Relaxed structures: Hg4Se3S

A uniaxial stress strained Hg4Se3S along [010]. Positive strain is tensile. Indices refer to the conventional cell of the ordered crystal (Amm2). On the tetragonal axes of the simpler crystal in which Se and S aren't told apart, [010] is of the type <110>. The atoms and the rest of the lattice relaxed, so that the only stress is the imposed one.

Hg4Se3S (Amm2), relaxed in N12 (VASP):
{"group": "Amm2", "cell": {"a": 4.31, "b": 10.664, "c": 10.497}, "sites": [["Hg", "2b", 0.5, 0, 0.3179], ["Hg", "2b", 0.5, 0, 0.6929], ["Hg", "4d", 0, 0.181, 0.9941], ["S", "2a", 0, 0, 0.8214], ["Se", "2a", 0, 0, 0.1748], ["Se", "4e", 0.5, 0.1776, 0.5024]]}

Hg4Se3S (Amm2), relaxed in MS2 (VASP):
{"group": "Amm2", "cell": {"a": 4.322, "b": 10.606, "c": 10.442}, "sites": [["Hg", "2b", 0.5, 0, 0.3178], ["Hg", "2b", 0.5, 0, 0.6914], ["Hg", "4d", 0, 0.1812, 0.9947], ["S", "2a", 0, 0, 0.8199], ["Se", "2a", 0, 0, 0.1771], ["Se", "4e", 0.5, 0.1795, 0.5022]]}

Hg4Se3S (Amm2), relaxed in AM05 (SIESTA):
{"group": "Amm2", "cell": {"a": 4.354, "b": 10.382, "c": 10.249}, "sites": [["Hg", "2b", 0.5, 0, 0.318], ["Hg", "2b", 0.5, 0, 0.6923], ["Hg", "4d", 0, 0.1802, 0.9926], ["S", "2a", 0, 0, 0.8173], ["Se", "2a", 0, 0, 0.1806], ["Se", "4e", 0.5, 0.1824, 0.5033]]}

Hg4Se3S (Amm2), -1.5% uniaxial strain along [010], relaxed in r2SCAN (our DFT code):
{"group": "Amm2", "cell": {"a": 4.361, "b": 10.475, "c": 10.505}, "sites": [["Hg", "2b", 0.5, 0, 0.317], ["Hg", "2b", 0.5, 0, 0.6936], ["Hg", "4d", 0, 0.1812, 0.9934], ["S", "2a", 0, 0, 0.8184], ["Se", "2a", 0, 0, 0.1786], ["Se", "4e", 0.5, 0.1803, 0.5028]]}

Hg4Se3S (Amm2), -1.5% uniaxial strain along [010], relaxed in PBEsol (our DFT code):
{"group": "Amm2", "cell": {"a": 4.307, "b": 10.411, "c": 10.452}, "sites": [["Hg", "2b", 0.5, 0, 0.3168], ["Hg", "2b", 0.5, 0, 0.6938], ["Hg", "4d", 0, 0.1812, 0.9933], ["S", "2a", 0, 0, 0.8205], ["Se", "2a", 0, 0, 0.1766], ["Se", "4e", 0.5, 0.1781, 0.5028]]}

Hg4Se3S (Amm2), -1.5% uniaxial strain along [010], relaxed in AM05 (SIESTA):
{"group": "Amm2", "cell": {"a": 4.377, "b": 10.226, "c": 10.303}, "sites": [["Hg", "2b", 0.5, 0, 0.3172], ["Hg", "2b", 0.5, 0, 0.693], ["Hg", "4d", 0, 0.1799, 0.9924], ["S", "2a", 0, 0, 0.8158], ["Se", "2a", 0, 0, 0.1824], ["Se", "4e", 0.5, 0.1833, 0.5034]]}

Hg4Se3S (Amm2), -3% uniaxial strain along [010], relaxed in r2SCAN (our DFT code):
{"group": "Amm2", "cell": {"a": 4.385, "b": 10.316, "c": 10.555}, "sites": [["Hg", "2b", 0.5, 0, 0.3162], ["Hg", "2b", 0.5, 0, 0.6943], ["Hg", "4d", 0, 0.1813, 0.9932], ["S", "2a", 0, 0, 0.8169], ["Se", "2a", 0, 0, 0.1803], ["Se", "4e", 0.5, 0.1812, 0.5029]]}

Hg4Se3S (Amm2), -3% uniaxial strain along [010], relaxed in PBEsol (our DFT code):
{"group": "Amm2", "cell": {"a": 4.33, "b": 10.253, "c": 10.505}, "sites": [["Hg", "2b", 0.5, 0, 0.316], ["Hg", "2b", 0.5, 0, 0.6944], ["Hg", "4d", 0, 0.1813, 0.9932], ["S", "2a", 0, 0, 0.819], ["Se", "2a", 0, 0, 0.1784], ["Se", "4e", 0.5, 0.1789, 0.5029]]}

Hg4Se3S (Amm2), -3% uniaxial strain along [010], relaxed in AM05 (SIESTA):
{"group": "Amm2", "cell": {"a": 4.397, "b": 10.07, "c": 10.359}, "sites": [["Hg", "2b", 0.5, 0, 0.3166], ["Hg", "2b", 0.5, 0, 0.6935], ["Hg", "4d", 0, 0.1796, 0.9923], ["S", "2a", 0, 0, 0.8142], ["Se", "2a", 0, 0, 0.1841], ["Se", "4e", 0.5, 0.1841, 0.5035]]}

Hg4Se3S (Amm2), -4.5% uniaxial strain along [010], relaxed in r2SCAN (our DFT code):
{"group": "Amm2", "cell": {"a": 4.413, "b": 10.156, "c": 10.6}, "sites": [["Hg", "2b", 0.5, 0, 0.3155], ["Hg", "2b", 0.5, 0, 0.6949], ["Hg", "4d", 0, 0.1814, 0.993], ["S", "2a", 0, 0, 0.8151], ["Se", "2a", 0, 0, 0.1823], ["Se", "4e", 0.5, 0.1824, 0.5031]]}

Hg4Se3S (Amm2), -4.5% uniaxial strain along [010], relaxed in PBEsol (our DFT code):
{"group": "Amm2", "cell": {"a": 4.355, "b": 10.094, "c": 10.556}, "sites": [["Hg", "2b", 0.5, 0, 0.3154], ["Hg", "2b", 0.5, 0, 0.695], ["Hg", "4d", 0, 0.1812, 0.993], ["S", "2a", 0, 0, 0.8172], ["Se", "2a", 0, 0, 0.1803], ["Se", "4e", 0.5, 0.18, 0.5031]]}

Hg4Se3S (Amm2), -4.5% uniaxial strain along [010], relaxed in N12 (VASP):
{"group": "Amm2", "cell": {"a": 4.376, "b": 10.184, "c": 10.658}, "sites": [["Hg", "2b", 0.5, 0, 0.3162], ["Hg", "2b", 0.5, 0, 0.6942], ["Hg", "4d", 0, 0.1803, 0.9936], ["S", "2a", 0, 0, 0.8167], ["Se", "2a", 0, 0, 0.1802], ["Se", "4e", 0.5, 0.1802, 0.5028]]}

Hg4Se3S (Amm2), -4.5% uniaxial strain along [010], relaxed in MS2 (VASP):
{"group": "Amm2", "cell": {"a": 4.389, "b": 10.129, "c": 10.611}, "sites": [["Hg", "2b", 0.5, 0, 0.3155], ["Hg", "2b", 0.5, 0, 0.6932], ["Hg", "4d", 0, 0.1811, 0.9941], ["S", "2a", 0, 0, 0.8153], ["Se", "2a", 0, 0, 0.1825], ["Se", "4e", 0.5, 0.1819, 0.5027]]}

Hg4Se3S (Amm2), -4.5% uniaxial strain along [010], relaxed in AM05 (SIESTA):
{"group": "Amm2", "cell": {"a": 4.418, "b": 9.915, "c": 10.417}, "sites": [["Hg", "2b", 0.5, 0, 0.316], ["Hg", "2b", 0.5, 0, 0.694], ["Hg", "4d", 0, 0.1792, 0.9922], ["S", "2a", 0, 0, 0.8125], ["Se", "2a", 0, 0, 0.1859], ["Se", "4e", 0.5, 0.185, 0.5037]]}

Hg4Se3S (Amm2), -4.5% uniaxial strain along [010], other dimensions held, relaxed in r2SCAN (our DFT code):
{"group": "Amm2", "cell": {"a": 4.339, "b": 10.156, "c": 10.452}, "sites": [["Hg", "2b", 0.5, 0, 0.3159], ["Hg", "2b", 0.5, 0, 0.695], ["Hg", "4d", 0, 0.1814, 0.9924], ["S", "2a", 0, 0, 0.8162], ["Se", "2a", 0, 0, 0.1809], ["Se", "4e", 0.5, 0.1813, 0.5036]]}

Hg4Se3S (Amm2), -4.5% uniaxial strain along [010], other dimensions held, relaxed in PBEsol (our DFT code):
{"group": "Amm2", "cell": {"a": 4.285, "b": 10.094, "c": 10.399}, "sites": [["Hg", "2b", 0.5, 0, 0.3156], ["Hg", "2b", 0.5, 0, 0.6953], ["Hg", "4d", 0, 0.1815, 0.9924], ["S", "2a", 0, 0, 0.8183], ["Se", "2a", 0, 0, 0.1788], ["Se", "4e", 0.5, 0.179, 0.5036]]}

Hg4Se3S (Amm2), -4.5% uniaxial strain along [010], other dimensions held, relaxed in AM05 (SIESTA):
{"group": "Amm2", "cell": {"a": 4.354, "b": 9.915, "c": 10.25}, "sites": [["Hg", "2b", 0.5, 0, 0.316], ["Hg", "2b", 0.5, 0, 0.6946], ["Hg", "4d", 0, 0.1801, 0.9916], ["S", "2a", 0, 0, 0.8132], ["Se", "2a", 0, 0, 0.1846], ["Se", "4e", 0.5, 0.1842, 0.5042]]}
